Relaxed structures: Ca2Cu4Te3Se

Hydrostatic pressure was applied to Ca2Cu4Te3Se. The atoms and the lattice relaxed at each pressure.

Ca2Cu4Te3Se (Cm), relaxed in HSE06 (our DFT code):
{"group": "Cm", "cell": {"a": 16.113, "b": 4.324, "c": 7.488, "beta": 117.37}, "sites": [["Ca", "2a", 0.4934, 0, 0.4872], ["Ca", "2a", 0.4963, 0.5, 0.0008], ["Cu", "2a", 0.1756, 0.5, 0.3358], ["Cu", "2a", 0.2022, 0, 0.8693], ["Cu", "2a", 0.3156, 0.5, 0.1354], ["Cu", "2a", 0.3167, 0, 0.6723], ["Se", "2a", 0.3769, 0, 0.0452], ["Te", "2a", 0.1289, 0, 0.467], ["Te", "2a", 0.1297, 0.5, 0.9534], ["Te", "2a", 0.3647, 0.5, 0.5334]]}

Ca2Cu4Te3Se (Cm), at 1.5 GPa, relaxed in HSE06 (our DFT code) (doubtful: two programs disagree under PBEsol):
{"group": "Cm", "cell": {"a": 15.996, "b": 4.288, "c": 7.425, "beta": 117.61}, "sites": [["Ca", "2a", 0.4931, 0, 0.4875], ["Ca", "2a", 0.4965, 0.5, 0.0006], ["Cu", "2a", 0.1753, 0.5, 0.3383], ["Cu", "2a", 0.2023, 0, 0.8716], ["Cu", "2a", 0.3163, 0, 0.6698], ["Cu", "2a", 0.3165, 0.5, 0.133], ["Se", "2a", 0.3777, 0, 0.0448], ["Te", "2a", 0.1281, 0, 0.4681], ["Te", "2a", 0.1295, 0.5, 0.9544], ["Te", "2a", 0.3646, 0.5, 0.5319]]}

Ca2Cu4Te3Se (Cm), at 1.5 GPa, relaxed in PBEsol (our DFT code) (doubtful: two programs disagree under PBEsol):
{"group": "Cm", "cell": {"a": 15.737, "b": 4.21, "c": 7.283, "beta": 117.51}, "sites": [["Ca", "2a", 0.4905, 0, 0.4883], ["Ca", "2a", 0.498, 0.5, 0.9986], ["Cu", "2a", 0.167, 0.5, 0.3308], ["Cu", "2a", 0.2076, 0, 0.8769], ["Cu", "2a", 0.3168, 0, 0.6746], ["Cu", "2a", 0.3202, 0.5, 0.1307], ["Se", "2a", 0.3805, 0, 0.0471], ["Te", "2a", 0.128, 0, 0.4727], ["Te", "2a", 0.1325, 0.5, 0.9545], ["Te", "2a", 0.3587, 0.5, 0.5259]]}

Ca2Cu4Te3Se (Cm), at 1.5 GPa, relaxed in r2SCAN (our DFT code) (doubtful: two programs disagree under PBEsol):
{"group": "Cm", "cell": {"a": 15.922, "b": 4.253, "c": 7.364, "beta": 117.2}, "sites": [["Ca", "2a", 0.4919, 0, 0.4958], ["Ca", "2a", 0.4972, 0.5, 0.9948], ["Cu", "2a", 0.1719, 0.5, 0.0051], ["Cu", "2a", 0.206, 0, 0.5343], ["Cu", "2a", 0.3154, 0, 0.9623], ["Cu", "2a", 0.3174, 0.5, 0.5077], ["Se", "2a", 0.3785, 0, 0.7137], ["Te", "2a", 0.1283, 0, 0.7844], ["Te", "2a", 0.1317, 0.5, 0.3057], ["Te", "2a", 0.3617, 0.5, 0.1962]]}

Ca2Cu4Te3Se (Cm), at 1.5 GPa, relaxed in rev-vdW-DF2 (CP2K):
{"group": "Cm", "cell": {"a": 15.417, "b": 4.292, "c": 7.416, "beta": 113.83}, "sites": [["Ca", "2a", 0.4903, 0, 0.5014], ["Ca", "2a", 0.4972, 0.5, 0.9919], ["Cu", "2a", 0.1798, 0.5, 0.9769], ["Cu", "2a", 0.2081, 0, 0.4903], ["Cu", "2a", 0.309, 0, 0.0023], ["Cu", "2a", 0.3179, 0.5, 0.5391], ["Se", "2a", 0.3758, 0, 0.737], ["Te", "2a", 0.127, 0, 0.7582], ["Te", "2a", 0.1295, 0.5, 0.2812], ["Te", "2a", 0.3656, 0.5, 0.2218]]}

Ca2Cu4Te3Se (Cm), at 3 GPa, relaxed in HSE06 (our DFT code):
{"group": "Cm", "cell": {"a": 15.844, "b": 4.255, "c": 7.368, "beta": 117.48}, "sites": [["Ca", "2a", 0.4927, 0, 0.4977], ["Ca", "2a", 0.4968, 0.5, 0.9933], ["Cu", "2a", 0.175, 0.5, 0.0096], ["Cu", "2a", 0.2028, 0, 0.5316], ["Cu", "2a", 0.3157, 0, 0.9639], ["Cu", "2a", 0.3173, 0.5, 0.5037], ["Se", "2a", 0.3785, 0, 0.7128], ["Te", "2a", 0.1273, 0, 0.7853], ["Te", "2a", 0.1294, 0.5, 0.3035], ["Te", "2a", 0.3644, 0.5, 0.1985]]}

Ca2Cu4Te3Se (Cm), at 3 GPa, relaxed in PBEsol (our DFT code):
{"group": "Cm", "cell": {"a": 15.132, "b": 4.172, "c": 7.26, "beta": 114.4}, "sites": [["Ca", "2a", 0.4923, 0, 0.5009], ["Ca", "2a", 0.496, 0.5, 0.9915], ["Cu", "2a", 0.1798, 0.5, 0.9844], ["Cu", "2a", 0.2021, 0, 0.499], ["Cu", "2a", 0.3135, 0, 0.9952], ["Cu", "2a", 0.318, 0.5, 0.5305], ["Se", "2a", 0.3741, 0, 0.7289], ["Te", "2a", 0.1287, 0, 0.7669], ["Te", "2a", 0.131, 0.5, 0.2842], ["Te", "2a", 0.3646, 0.5, 0.2185]]}

Ca2Cu4Te3Se (Cm), at 3 GPa, relaxed in r2SCAN (our DFT code):
{"group": "Cm", "cell": {"a": 15.512, "b": 4.219, "c": 7.324, "beta": 115.33}, "sites": [["Ca", "2a", 0.4926, 0, 0.4992], ["Ca", "2a", 0.4963, 0.5, 0.9926], ["Cu", "2a", 0.178, 0.5, 0.992], ["Cu", "2a", 0.2034, 0, 0.5107], ["Cu", "2a", 0.3138, 0, 0.9841], ["Cu", "2a", 0.3166, 0.5, 0.5225], ["Se", "2a", 0.376, 0, 0.7235], ["Te", "2a", 0.1281, 0, 0.7736], ["Te", "2a", 0.131, 0.5, 0.2909], ["Te", "2a", 0.3642, 0.5, 0.2111]]}

Ca2Cu4Te3Se (Cm), at 3 GPa, relaxed in rev-vdW-DF2 (CP2K):
{"group": "Cm", "cell": {"a": 15.268, "b": 4.264, "c": 7.362, "beta": 113.77}, "sites": [["Ca", "2a", 0.49, 0, 0.501], ["Ca", "2a", 0.4973, 0.5, 0.9919], ["Cu", "2a", 0.1796, 0.5, 0.9763], ["Cu", "2a", 0.2078, 0, 0.4897], ["Cu", "2a", 0.3093, 0, 0.0025], ["Cu", "2a", 0.3185, 0.5, 0.5405], ["Se", "2a", 0.3761, 0, 0.738], ["Te", "2a", 0.1266, 0, 0.7569], ["Te", "2a", 0.129, 0.5, 0.2806], ["Te", "2a", 0.3657, 0.5, 0.2224]]}

Ca2Cu4Te3Se (Cm), at 6 GPa, relaxed in HSE06 (our DFT code):
{"group": "Cm", "cell": {"a": 15.529, "b": 4.201, "c": 7.268, "beta": 116.88}, "sites": [["Ca", "2a", 0.492, 0, 0.4959], ["Ca", "2a", 0.4972, 0.5, 0.9952], ["Cu", "2a", 0.1749, 0.5, 0.0024], ["Cu", "2a", 0.2034, 0, 0.5268], ["Cu", "2a", 0.3142, 0, 0.9679], ["Cu", "2a", 0.3189, 0.5, 0.5123], ["Se", "2a", 0.3798, 0, 0.7183], ["Te", "2a", 0.1256, 0, 0.7789], ["Te", "2a", 0.1297, 0.5, 0.3001], ["Te", "2a", 0.3642, 0.5, 0.2021]]}

Ca2Cu4Te3Se (Cm), at 6 GPa, relaxed in PBEsol (our DFT code):
{"group": "Cm", "cell": {"a": 14.842, "b": 4.128, "c": 7.184, "beta": 114.07}, "sites": [["Ca", "2a", 0.4923, 0, 0.5018], ["Ca", "2a", 0.4959, 0.5, 0.9908], ["Cu", "2a", 0.181, 0.5, 0.9818], ["Cu", "2a", 0.2013, 0, 0.494], ["Cu", "2a", 0.3133, 0, 0.9995], ["Cu", "2a", 0.3183, 0.5, 0.5338], ["Se", "2a", 0.3741, 0, 0.7317], ["Te", "2a", 0.1283, 0, 0.7639], ["Te", "2a", 0.1298, 0.5, 0.2805], ["Te", "2a", 0.3657, 0.5, 0.2224]]}

Ca2Cu4Te3Se (Cm), at 6 GPa, relaxed in r2SCAN (our DFT code):
{"group": "Cm", "cell": {"a": 15.18, "b": 4.168, "c": 7.239, "beta": 114.64}, "sites": [["Ca", "2a", 0.4927, 0, 0.5004], ["Ca", "2a", 0.496, 0.5, 0.9916], ["Cu", "2a", 0.1807, 0.5, 0.9871], ["Cu", "2a", 0.2022, 0, 0.5018], ["Cu", "2a", 0.3129, 0, 0.9922], ["Cu", "2a", 0.3168, 0.5, 0.5282], ["Se", "2a", 0.3754, 0, 0.7277], ["Te", "2a", 0.1278, 0, 0.7687], ["Te", "2a", 0.13, 0.5, 0.2849], ["Te", "2a", 0.3655, 0.5, 0.2174]]}

Ca2Cu4Te3Se (Cm), at 6 GPa, relaxed in rev-vdW-DF2 (CP2K):
{"group": "Cm", "cell": {"a": 15.029, "b": 4.211, "c": 7.276, "beta": 113.74}, "sites": [["Ca", "2a", 0.4892, 0, 0.4993], ["Ca", "2a", 0.4978, 0.5, 0.9931], ["Cu", "2a", 0.1783, 0.5, 0.9764], ["Cu", "2a", 0.2079, 0, 0.4924], ["Cu", "2a", 0.3093, 0, 0.9996], ["Cu", "2a", 0.3205, 0.5, 0.5414], ["Se", "2a", 0.3777, 0, 0.7397], ["Te", "2a", 0.1252, 0, 0.7549], ["Te", "2a", 0.1287, 0.5, 0.2814], ["Te", "2a", 0.3654, 0.5, 0.2217]]}
